Relaxed structures: Pt3Zn

In Pt3Zn, every Zn atom was replaced by Ga, Ag or Cd. Each began in the structure of Pt3Zn, and the atoms and the lattice relaxed within its symmetry.

Pt3Cd (Pm-3m), held on the lattice of Pt3Zn, relaxed in PBEsol (GPAW):
{"group": "Pm-3m", "cell": {"a": 3.876}, "sites": [["Cd", "1a", 0, 0, 0], ["Pt", "3c", 0, 0.5, 0.5]]}
